Relaxed structures: BaCoSO

In BaCoSO, every Co atom was replaced by Mn or Fe. Each began in the structure of BaCoSO, and the atoms and the lattice relaxed within its symmetry.

BaMnSO (P21/m), spin-polarized, relaxed in r2SCAN:
{"group": "P2_1/m", "cell": {"a": 6.769, "b": 6.144, "c": 8.141, "beta": 107.55}, "sites": [["Ba", "2e", 0.2234, 0.75, 0.0558], ["Ba", "2e", 0.2235, 0.75, 0.5558], ["Mn", "2e", 0.1927, 0.25, 0.2983], ["Mn", "2e", 0.1928, 0.25, 0.7983], ["O", "4f", 0, 0.5, 0.75], ["S", "2e", 0.385, 0.25, 0.5966], ["S", "2e", 0.385, 0.25, 0.0966]]}

BaFeSO (P21/m), spin-polarized, relaxed in PBEsol (doubtful: it relaxed to a cell whose proportions differ from the given one's by over 8%):
{"group": "P2_1/m", "cell": {"a": 6.467, "b": 6.067, "c": 7.85, "beta": 107.64}, "sites": [["Ba", "2e", 0.2456, 0.75, 0.5614], ["Ba", "2e", 0.2456, 0.75, 0.0615], ["Fe", "2e", 0.1773, 0.25, 0.2945], ["Fe", "2e", 0.1773, 0.25, 0.7945], ["O", "4f", 0.0001, 0.5, 0.75], ["S", "2e", 0.3684, 0.25, 0.0919], ["S", "2e", 0.3684, 0.25, 0.5919]]}

BaFeSO (P21/m), spin-polarized, relaxed in r2SCAN:
{"group": "P2_1/m", "cell": {"a": 4.064, "b": 6.214, "c": 6.551, "beta": 108.06}, "sites": [["Ba", "2e", 0.3779, 0.75, 0.7558], ["Fe", "2e", 0.088, 0.75, 0.1758], ["O", "2a", 0, 0, 0], ["S", "2e", 0.3143, 0.25, 0.6281]]}

BaMnSO (P21/m), held on the lattice of BaCoSO, spin-polarized, relaxed in HSE06:
{"group": "P2_1/m", "cell": {"a": 3.993, "b": 6.098, "c": 6.702, "beta": 107.32}, "sites": [["Ba", "2e", 0.3898, 0.25, 0.7796], ["Mn", "2e", 0.0988, 0.25, 0.1978], ["O", "2a", 0, 0, 0], ["S", "2e", 0.3017, 0.75, 0.6025]]}

BaMnSO (P21/m), held on the lattice of BaCoSO, spin-polarized, relaxed in PBEsol:
{"group": "P2_1/m", "cell": {"a": 3.837, "b": 5.989, "c": 6.52, "beta": 107.09}, "sites": [["Ba", "2e", 0.3866, 0.25, 0.7736], ["Mn", "2e", 0.0956, 0.25, 0.1928], ["O", "2a", 0, 0, 0], ["S", "2e", 0.3079, 0.75, 0.6134]]}

BaMnSO (P21/m), held on the lattice of BaCoSO, spin-polarized, relaxed in r2SCAN:
{"group": "P2_1/m", "cell": {"a": 3.961, "b": 6.089, "c": 6.655, "beta": 107.3}, "sites": [["Ba", "2e", 0.3892, 0.25, 0.7784], ["Mn", "2e", 0.0978, 0.25, 0.1963], ["O", "2a", 0, 0, 0], ["S", "2e", 0.3047, 0.75, 0.6081]]}
